Relaxed structures: Lu2BiSbO8

In Lu2BiSbO8, every Sb atom was replaced by P, As, Nb or Ta. Each began in the structure of Lu2BiSbO8, and the atoms and the lattice relaxed within its symmetry.

Lu2BiSbO8 (C2), relaxed in r2SCAN:
{"group": "C2", "cell": {"a": 7.006, "b": 10.896, "c": 5.11, "beta": 130.58}, "sites": [["Bi", "2a", 0, 0.3981, 0], ["Lu", "2a", 0, 0.8613, 0], ["Lu", "2b", 0, 0.1367, 0.5], ["O", "4c", 0.1689, 0.7134, 0.4265], ["O", "4c", 0.1727, 0.283, 0.9043], ["O", "4c", 0.2412, 0.5333, 0.9795], ["O", "4c", 0.2453, 0.4732, 0.4969], ["Sb", "2b", 0, 0.598, 0.5]]}

Lu2BiSbO8 (C2), relaxed in r2SCAN+rVV10:
{"group": "C2", "cell": {"a": 6.992, "b": 10.842, "c": 5.1, "beta": 130.69}, "sites": [["Bi", "2a", 0, 0.3971, 0], ["Lu", "2a", 0, 0.8622, 0], ["Lu", "2b", 0, 0.1358, 0.5], ["O", "4c", 0.1703, 0.7145, 0.4283], ["O", "4c", 0.1739, 0.2821, 0.9053], ["O", "4c", 0.242, 0.5329, 0.9795], ["O", "4c", 0.2459, 0.4736, 0.4965], ["Sb", "2b", 0, 0.5987, 0.5]]}

Lu2BiPO8 (C2), relaxed in PBEsol:
{"group": "C2", "cell": {"a": 7.095, "b": 11.007, "c": 4.873, "beta": 132.43}, "sites": [["Bi", "2a", 0, 0.3968, 0], ["Lu", "2a", 0, 0.8598, 0], ["Lu", "2b", 0, 0.1287, 0.5], ["O", "4c", 0.1609, 0.6996, 0.449], ["O", "4c", 0.1669, 0.2875, 0.8796], ["O", "4c", 0.1861, 0.9614, 0.5026], ["O", "4c", 0.1876, 0.5465, 0.8682], ["P", "2b", 0, 0.6246, 0.5]]}

Lu2BiPO8 (C2), relaxed in r2SCAN+rVV10:
{"group": "C2", "cell": {"a": 7.087, "b": 10.993, "c": 4.875, "beta": 132.54}, "sites": [["Bi", "2a", 0, 0.396, 0], ["Lu", "2a", 0, 0.8605, 0], ["Lu", "2b", 0, 0.1286, 0.5], ["O", "4c", 0.1596, 0.6995, 0.4485], ["O", "4c", 0.1659, 0.288, 0.8787], ["O", "4c", 0.1877, 0.961, 0.5061], ["O", "4c", 0.1878, 0.5466, 0.8661], ["P", "2b", 0, 0.6245, 0.5]]}

Lu2BiAsO8 (C2), relaxed in PBEsol:
{"group": "C2", "cell": {"a": 7.18, "b": 10.986, "c": 5.043, "beta": 133.76}, "sites": [["As", "2b", 0, 0.6244, 0.5], ["Bi", "2a", 0, 0.3868, 0], ["Lu", "2a", 0, 0.8687, 0], ["Lu", "2b", 0, 0.1274, 0.5], ["O", "4c", 0.1761, 0.7072, 0.449], ["O", "4c", 0.1774, 0.2851, 0.8921], ["O", "4c", 0.1994, 0.9643, 0.5125], ["O", "4c", 0.2118, 0.5398, 0.901]]}

Lu2BiAsO8 (C2), relaxed in r2SCAN+rVV10:
{"group": "C2", "cell": {"a": 7.187, "b": 10.981, "c": 5.057, "beta": 134.09}, "sites": [["As", "2b", 0, 0.6245, 0.5], ["Bi", "2a", 0, 0.3838, 0], ["Lu", "2a", 0, 0.8704, 0], ["Lu", "2b", 0, 0.1268, 0.5], ["O", "4c", 0.1752, 0.707, 0.4501], ["O", "4c", 0.1765, 0.286, 0.8895], ["O", "4c", 0.2017, 0.9636, 0.5183], ["O", "4c", 0.2138, 0.5407, 0.8983]]}

Lu2NbBiO8 (C2), relaxed in PBEsol:
{"group": "C2", "cell": {"a": 7.172, "b": 10.838, "c": 5.135, "beta": 133.18}, "sites": [["Bi", "2a", 0, 0.3891, 0], ["Lu", "2a", 0, 0.8702, 0], ["Lu", "2b", 0, 0.1284, 0.5], ["Nb", "2b", 0, 0.6185, 0.5], ["O", "4c", 0.1805, 0.7143, 0.4335], ["O", "4c", 0.1907, 0.2778, 0.9288], ["O", "4c", 0.232, 0.9728, 0.5143], ["O", "4c", 0.2368, 0.5319, 0.9456]]}

Lu2NbBiO8 (C2), relaxed in r2SCAN+rVV10:
{"group": "C2", "cell": {"a": 7.19, "b": 10.847, "c": 5.139, "beta": 133.38}, "sites": [["Bi", "2a", 0, 0.3877, 0], ["Lu", "2a", 0, 0.8708, 0], ["Lu", "2b", 0, 0.128, 0.5], ["Nb", "2b", 0, 0.6193, 0.5], ["O", "4c", 0.1809, 0.7143, 0.4338], ["O", "4c", 0.1898, 0.2788, 0.9278], ["O", "4c", 0.2322, 0.9718, 0.5186], ["O", "4c", 0.2378, 0.5322, 0.9441]]}

Lu2TaBiO8 (C2), relaxed in PBEsol:
{"group": "C2", "cell": {"a": 7.116, "b": 10.843, "c": 5.123, "beta": 132.55}, "sites": [["Bi", "2a", 0, 0.3908, 0], ["Lu", "2a", 0, 0.8691, 0], ["Lu", "2b", 0, 0.1299, 0.5], ["O", "4c", 0.1775, 0.7146, 0.4324], ["O", "4c", 0.1874, 0.2782, 0.924], ["O", "4c", 0.2388, 0.9737, 0.5126], ["O", "4c", 0.2396, 0.5318, 0.9539], ["Ta", "2b", 0, 0.6137, 0.5]]}

Lu2TaBiO8 (C2), relaxed in r2SCAN+rVV10:
{"group": "C2", "cell": {"a": 7.119, "b": 10.846, "c": 5.122, "beta": 132.61}, "sites": [["Bi", "2a", 0, 0.3904, 0], ["Lu", "2a", 0, 0.8694, 0], ["Lu", "2b", 0, 0.1296, 0.5], ["O", "4c", 0.177, 0.7143, 0.4323], ["O", "4c", 0.1855, 0.2793, 0.9218], ["O", "4c", 0.239, 0.9728, 0.5156], ["O", "4c", 0.2398, 0.532, 0.9531], ["Ta", "2b", 0, 0.6138, 0.5]]}

Lu2BiAsO8 (C2), held on the lattice of Lu2BiSbO8, relaxed in r2SCAN:
{"group": "C2", "cell": {"a": 7.006, "b": 10.896, "c": 5.111, "beta": 130.57}, "sites": [["As", "2b", 0, 0.6189, 0.5], ["Bi", "2a", 0, 0.3976, 0], ["Lu", "2a", 0, 0.869, 0], ["Lu", "2b", 0, 0.1325, 0.5], ["O", "4c", 0.1657, 0.7054, 0.4334], ["O", "4c", 0.1701, 0.2848, 0.8887], ["O", "4c", 0.204, 0.962, 0.5217], ["O", "4c", 0.2071, 0.5388, 0.8875]]}

Lu2BiAsO8 (C2), held on the lattice of Lu2BiSbO8, relaxed in PBEsol:
{"group": "C2", "cell": {"a": 7.001, "b": 10.852, "c": 5.112, "beta": 130.68}, "sites": [["As", "2b", 0, 0.6181, 0.5], ["Bi", "2a", 0, 0.3974, 0], ["Lu", "2a", 0, 0.8689, 0], ["Lu", "2b", 0, 0.1324, 0.5], ["O", "4c", 0.1677, 0.7066, 0.4357], ["O", "4c", 0.172, 0.2836, 0.8901], ["O", "4c", 0.204, 0.9636, 0.5168], ["O", "4c", 0.2091, 0.5379, 0.8938]]}

Lu2BiAsO8 (C2), held on the lattice of Lu2BiSbO8, relaxed in r2SCAN+rVV10:
{"group": "C2", "cell": {"a": 6.992, "b": 10.842, "c": 5.101, "beta": 130.7}, "sites": [["As", "2b", 0, 0.619, 0.5], ["Bi", "2a", 0, 0.3972, 0], ["Lu", "2a", 0, 0.8692, 0], ["Lu", "2b", 0, 0.1321, 0.5], ["O", "4c", 0.1664, 0.7061, 0.4342], ["O", "4c", 0.1707, 0.2842, 0.8896], ["O", "4c", 0.2041, 0.9624, 0.5203], ["O", "4c", 0.208, 0.5386, 0.8897]]}
